Relaxed structures: Sr3Hf2ZrO9

In Sr3Hf2ZrO9, every Zr atom was replaced by Nb or Sn. Each began in the structure of Sr3Hf2ZrO9, and the atoms and the lattice relaxed within its symmetry.

Sr3Hf2ZrO9 (P4/mmm), unstable to distortion according to a learned potential, relaxed in PBE (VASP):
{"group": "P4/mmm", "cell": {"a": 4.15, "c": 12.454}, "sites": [["Hf", "2g", 0, 0, 0.166], ["O", "1a", 0, 0, 0], ["O", "2e", 0, 0.5, 0.5], ["O", "2g", 0, 0, 0.3319], ["O", "4i", 0, 0.5, 0.166], ["Sr", "1c", 0.5, 0.5, 0], ["Sr", "2h", 0.5, 0.5, 0.332], ["Zr", "1b", 0, 0, 0.5]]}

Sr3Hf2NbO9 (P4/mmm), relaxed in r2SCAN (VASP):
{"group": "P4/mmm", "cell": {"a": 4.088, "c": 12.323}, "sites": [["Hf", "2g", 0, 0, 0.1669], ["Nb", "1b", 0, 0, 0.5], ["O", "1a", 0, 0, 0], ["O", "2e", 0, 0.5, 0.5], ["O", "2g", 0, 0, 0.3336], ["O", "4i", 0, 0.5, 0.1674], ["Sr", "1c", 0.5, 0.5, 0], ["Sr", "2h", 0.5, 0.5, 0.333]]}

Sr3Hf2SnO9 (P4/mmm), unstable to distortion according to a learned potential, relaxed in PBE (VASP):
{"group": "P4/mmm", "cell": {"a": 4.137, "c": 12.347}, "sites": [["Hf", "2g", 0, 0, 0.167], ["O", "1a", 0, 0, 0], ["O", "2e", 0, 0.5, 0.5], ["O", "2g", 0, 0, 0.3344], ["O", "4i", 0, 0.5, 0.1665], ["Sn", "1b", 0, 0, 0.5], ["Sr", "1c", 0.5, 0.5, 0], ["Sr", "2h", 0.5, 0.5, 0.3359]]}

Sr3Hf2SnO9 (P4/mmm), unstable to distortion according to a learned potential, relaxed in PBEsol (SIESTA):
{"group": "P4/mmm", "cell": {"a": 4.101, "c": 12.244}, "sites": [["Hf", "2g", 0, 0, 0.1667], ["O", "1a", 0, 0, 0], ["O", "2e", 0, 0.5, 0.5], ["O", "2g", 0, 0, 0.3337], ["O", "4i", 0, 0.5, 0.1662], ["Sn", "1b", 0, 0, 0.5], ["Sr", "1c", 0.5, 0.5, 0], ["Sr", "2h", 0.5, 0.5, 0.3361]]}
